Relaxed structures: In3Ga4P4As3

One point defect at a time was put into In3Ga4P4As3: In-on-As antisite (next to 1 Ga and 3 In); In vacancy (next to 3 As and 1 P). The perfect cell has 42 atoms. Its lattice was held, and the atoms relaxed.

In3Ga4P4As3 (R3m), relaxed in r2SCAN+rVV10:
{"group": "R3m", "cell": {"a": 4.039, "c": 69.621}, "sites": [["As", "3a", 0, 0, 0.0374], ["As", "3a", 0, 0, 0.1777], ["As", "3a", 0, 0, 0.8907], ["Ga", "3a", 0, 0, 0.0022], ["Ga", "3a", 0, 0, 0.4263], ["Ga", "3a", 0, 0, 0.7155], ["Ga", "3a", 0, 0, 0.8559], ["In", "3a", 0, 0, 0.14], ["In", "3a", 0, 0, 0.2887], ["In", "3a", 0, 0, 0.5724], ["P", "3a", 0, 0, 0.3253], ["P", "3a", 0, 0, 0.4601], ["P", "3a", 0, 0, 0.6087], ["P", "3a", 0, 0, 0.7494]]}

A neutral In-on-As antisite (next to 1 Ga and 3 In) in In3Ga4P4As3 (R3m), 42-atom cell, spin-polarized, relaxed in r2SCAN:
42
Lattice="-6.081 -3.5109 0 -6.081 3.5109 0 2.027 -1.1703 -23.2971" pbc="T T T"
P -8.116 -0.001 -22.814
P -4.057 0.008 -22.814
P 0.003 -0.002 -22.797
In -8.131 0.003 -20.279
In -4.069 0.019 -20.279
In 0.02 -0.012 -20.254
P -2.016 1.164 -19.382
P -4.054 -2.307 -19.348
P -6.11 1.153 -19.348
In -2.037 1.176 -16.88
In -3.985 -2.328 -16.831
In -6.057 1.105 -16.831
As -6.085 -1.229 -15.668
As -1.978 -1.137 -15.668
In -4.075 2.353 -15.454
Ga -6.087 -1.174 -13.168
Ga -2.027 -1.163 -13.168
Ga -4.061 2.345 -12.965
As -8.08 0.021 -12.317
As -4.058 -0.034 -12.317
As -0.035 0.02 -12.3
In -8.079 0.018 -9.698
In -4.055 -0.034 -9.698
In -0.03 0.017 -9.685
P -4.053 -2.364 -8.794
P -6.06 1.181 -8.794
P -2.051 1.184 -8.795
Ga -4.055 -2.346 -6.457
Ga -6.077 1.174 -6.457
Ga -2.036 1.175 -6.458
P -6.083 -1.169 -5.766
P -2.029 -1.17 -5.766
P -4.056 2.342 -5.748
Ga -6.083 -1.168 -3.42
Ga -2.03 -1.17 -3.42
Ga -4.055 2.341 -3.408
As -8.109 0.001 -2.632
As -4.055 0 -2.632
As -0.004 0.003 -2.642
Ga -8.11 0 -0.199
Ga -4.055 0.001 -0.199
Ga -0.006 0.003 -0.214

A neutral In-on-As antisite (next to 1 Ga and 3 In) in In3Ga4P4As3 (R3m), 42-atom cell, spin-polarized, relaxed in PBEsol (doubtful: it relaxed to a cell whose proportions differ from the given one's by over 8%):
42
Lattice="-6.0632 -3.5006 0 -6.0632 3.5006 0 2.0211 -1.1669 -23.2008" pbc="T T T"
P -8.09 -0.002 -22.73
P -4.043 0.006 -22.73
P 0.003 -0.002 -22.712
In -8.106 -0.001 -20.212
In -4.053 0.02 -20.212
In 0.021 -0.012 -20.186
P -4.04 -2.304 -19.285
P -6.088 1.15 -19.285
P -2.009 1.16 -19.312
In -3.975 -2.334 -16.787
In -6.029 1.109 -16.787
In -2.054 1.186 -16.824
As -6.065 -1.226 -15.612
As -1.97 -1.136 -15.612
In -4.069 2.349 -15.338
Ga -6.07 -1.169 -13.111
Ga -2.022 -1.16 -13.111
Ga -4.053 2.34 -12.849
As -8.053 0.024 -12.259
As -4.047 -0.04 -12.259
As -0.044 0.025 -12.239
In -8.053 0.02 -9.647
In -4.043 -0.037 -9.647
In -0.034 0.019 -9.631
P -4.041 -2.361 -8.755
P -6.039 1.179 -8.755
P -2.05 1.183 -8.755
Ga -4.043 -2.34 -6.419
Ga -6.058 1.171 -6.419
Ga -2.031 1.172 -6.418
P -6.065 -1.166 -5.75
P -2.023 -1.166 -5.75
P -4.045 2.335 -5.728
Ga -6.064 -1.165 -3.409
Ga -2.023 -1.167 -3.409
Ga -4.043 2.334 -3.394
As -8.084 0 -2.624
As -4.042 -0.001 -2.624
As -0.004 0.002 -2.633
Ga -8.084 -0.001 -0.195
Ga -4.041 0.001 -0.195
Ga -0.005 0.003 -0.208

A neutral In-on-As antisite (next to 1 Ga and 3 In) in In3Ga4P4As3 (R3m), 42-atom cell, spin-polarized, relaxed in r2SCAN+rVV10:
42
Lattice="-6.0584 -3.4978 0 -6.0584 3.4978 0 2.0195 -1.1659 -23.2071" pbc="T T T"
P -8.086 -0.002 -22.729
P -4.042 0.008 -22.729
P 0.003 -0.002 -22.711
In -8.103 0.003 -20.203
In -4.055 0.02 -20.203
In 0.021 -0.012 -20.176
P -4.039 -2.297 -19.272
P -6.089 1.149 -19.272
P -2.009 1.16 -19.306
In -3.966 -2.325 -16.765
In -6.028 1.099 -16.765
In -2.039 1.177 -16.814
As -6.061 -1.229 -15.608
As -1.966 -1.132 -15.608
In -4.062 2.345 -15.383
Ga -6.064 -1.17 -13.122
Ga -2.019 -1.159 -13.122
Ga -4.047 2.336 -12.903
As -8.048 0.022 -12.272
As -4.043 -0.037 -12.272
As -0.037 0.022 -12.253
In -8.047 0.019 -9.664
In -4.04 -0.036 -9.664
In -0.032 0.018 -9.649
P -4.038 -2.357 -8.76
P -6.036 1.178 -8.76
P -2.046 1.181 -8.761
Ga -4.04 -2.338 -6.43
Ga -6.054 1.17 -6.43
Ga -2.029 1.171 -6.431
P -6.06 -1.164 -5.746
P -2.022 -1.165 -5.746
P -4.041 2.333 -5.726
Ga -6.06 -1.163 -3.406
Ga -2.023 -1.166 -3.406
Ga -4.04 2.333 -3.393
As -8.078 0.001 -2.622
As -4.04 0 -2.622
As -0.005 0.003 -2.633
Ga -8.079 0 -0.197
Ga -4.039 0.001 -0.197
Ga -0.006 0.004 -0.213

A neutral In vacancy (next to 3 As and 1 P) in In3Ga4P4As3 (R3m), 42-atom cell, relaxed in r2SCAN:
41
Lattice="-6.081 -3.5109 0 -6.081 3.5109 0 2.027 -1.1703 -23.2971" pbc="T T T"
P -8.107 0 -22.686
P -4.055 0.001 -22.697
P 0.001 -0.001 -22.686
In -0.003 -0.104 -20.094
In -8.019 0.054 -20.094
In -4.15 0.055 -20.112
P -4.057 -2.331 -19.211
P -2.036 1.168 -19.211
P -6.081 1.17 -18.946
In -4.055 -2.309 -16.63
In -2.055 1.155 -16.63
As -1.647 -1.39 -15.758
As -6.126 -0.795 -15.76
As -4.402 2.192 -15.76
Ga -6.084 -1.154 -13.326
Ga -1.987 -1.193 -13.322
Ga -4.07 2.335 -13.326
As -6.075 -3.497 -12.462
As -8.117 -0.012 -12.462
As -4.037 -0.01 -12.492
In -6.079 -3.501 -9.819
In -8.115 -0.006 -9.819
In -4.042 -0.007 -9.841
P -4.052 -2.338 -8.875
P -6.076 1.167 -8.901
P -2.029 1.167 -8.875
Ga -4.052 -2.34 -6.513
Ga -6.078 1.169 -6.529
Ga -2.027 1.168 -6.513
P -6.08 -1.169 -5.785
P -2.023 -1.173 -5.784
P -4.054 2.34 -5.785
Ga -6.08 -1.168 -3.41
Ga -2.023 -1.172 -3.407
Ga -4.055 2.339 -3.41
As -6.079 -3.509 -2.592
As -8.109 -0.003 -2.592
As -4.053 -0.001 -2.592
Ga -8.109 0.001 -0.116
Ga -4.05 -0.002 -0.116
Ga -0.001 0.001 -0.116

A neutral In vacancy (next to 3 As and 1 P) in In3Ga4P4As3 (R3m), 42-atom cell, relaxed in PBEsol (doubtful: it relaxed to a cell whose proportions differ from the given one's by over 8%):
41
Lattice="-6.0632 -3.5006 0 -6.0632 3.5006 0 2.0211 -1.1669 -23.2008" pbc="T T T"
P -8.08 0 -22.571
P -4.043 0 -22.573
P 0.002 -0.004 -22.571
In 0.002 -0.111 -19.991
In -7.987 0.054 -19.991
In -4.134 0.053 -19.992
P -4.04 -2.335 -19.11
P -2.019 1.166 -19.11
P -6.06 1.165 -18.82
In -4.043 -2.332 -16.527
In -2.023 1.167 -16.527
As -1.498 -1.469 -15.731
As -6.065 -0.562 -15.73
As -4.567 2.033 -15.73
Ga -1.975 -1.194 -13.304
Ga -6.065 -1.109 -13.303
Ga -4.093 2.307 -13.303
As -6.066 -3.457 -12.445
As -8.123 -0.02 -12.445
As -4.008 -0.02 -12.445
In -6.065 -3.481 -9.807
In -8.102 -0.009 -9.807
In -4.028 -0.008 -9.807
P -6.065 1.168 -8.892
P -4.043 -2.333 -8.846
P -2.023 1.167 -8.846
Ga -4.042 -2.333 -6.488
Ga -6.064 1.167 -6.517
Ga -2.021 1.167 -6.488
P -6.064 -1.163 -5.767
P -2.018 -1.169 -5.765
P -4.046 2.332 -5.767
Ga -6.062 -1.164 -3.393
Ga -2.016 -1.17 -3.39
Ga -4.044 2.331 -3.393
As -6.061 -3.498 -2.569
As -8.085 -0.003 -2.569
As -4.04 -0.001 -2.569
Ga -8.083 0 -0.092
Ga -4.038 -0.002 -0.092
Ga 0.001 -0.001 -0.092

A neutral In vacancy (next to 3 As and 1 P) in In3Ga4P4As3 (R3m), 42-atom cell, relaxed in r2SCAN+rVV10:
41
Lattice="-6.0584 -3.4978 0 -6.0584 3.4978 0 2.0195 -1.1659 -23.2071" pbc="T T T"
P -8.076 0.001 -22.594
P -4.042 0.002 -22.607
P 0 -0.002 -22.594
In -0.002 -0.112 -20.012
In -7.982 0.058 -20.012
In -4.143 0.06 -20.034
P -4.041 -2.321 -19.138
P -2.03 1.163 -19.138
P -6.058 1.165 -18.838
In -4.039 -2.294 -16.568
In -2.052 1.147 -16.568
As -1.618 -1.398 -15.706
As -6.113 -0.78 -15.709
As -4.401 2.186 -15.709
Ga -1.974 -1.192 -13.276
Ga -6.062 -1.147 -13.281
Ga -4.057 2.326 -13.281
As -4.019 -0.012 -12.454
As -6.051 -3.482 -12.419
As -8.088 -0.014 -12.419
In -6.056 -3.487 -9.785
In -8.086 -0.007 -9.785
In -4.025 -0.008 -9.812
P -6.052 1.162 -8.871
P -4.036 -2.328 -8.841
P -2.021 1.162 -8.841
Ga -4.037 -2.331 -6.485
Ga -6.055 1.164 -6.504
Ga -2.02 1.164 -6.485
P -6.058 -1.165 -5.763
P -2.015 -1.169 -5.761
P -4.039 2.331 -5.763
Ga -6.058 -1.164 -3.393
Ga -2.015 -1.168 -3.39
Ga -4.04 2.33 -3.393
As -6.056 -3.495 -2.578
As -8.079 -0.003 -2.578
As -4.037 -0.001 -2.578
Ga -6.06 -3.496 -0.111
Ga -8.08 0 -0.111
Ga -4.036 -0.002 -0.11
